Relaxed structures: BiSbSe2Te

Sheets with different numbers of (0001) layers were taken from layered BiSbSe2Te, stacked as in the bulk. Each sheet stands free in vacuum, and its atoms and in-plane lattice relaxed.

BiSbSe2Te (R3m), relaxed in LDA (SIESTA):
{"group": "R3m", "cell": {"a": 4.181, "c": 28.234}, "sites": [["Bi", "3a", 0, 0, 0.5938], ["Sb", "3a", 0, 0, 0.4065], ["Se", "3a", 0, 0, 0.205], ["Se", "3a", 0, 0, 0.7924], ["Te", "3a", 0, 0, 0.0022]]}

A sheet of BiSbSe2Te (R3m), 1 layer, relaxed in LDA (SIESTA):
5
Lattice="4.1329 0 0 -2.0665 3.5792 0 0 0 20.2448" pbc="T T F"
Se 2.066 1.193 6.507
Sb 0 2.386 7.999
Te 0 0 10.024
Bi 2.066 1.193 12.162
Se 0 2.386 13.734

A sheet of BiSbSe2Te (R3m), 2 layers, relaxed in LDA (SIESTA):
10
Lattice="4.1566 0 0 -2.0783 3.5997 0 0 0 29.9558" pbc="T T F"
Se 2.078 1.2 6.654
Sb 0 2.4 8.126
Te 0 0 10.15
Bi 2.078 1.2 12.269
Se 0 2.4 13.853
Se 0 0 16.098
Sb 2.078 1.2 17.601
Te 0 2.4 19.61
Bi 0 0 21.745
Se 2.078 1.2 23.3
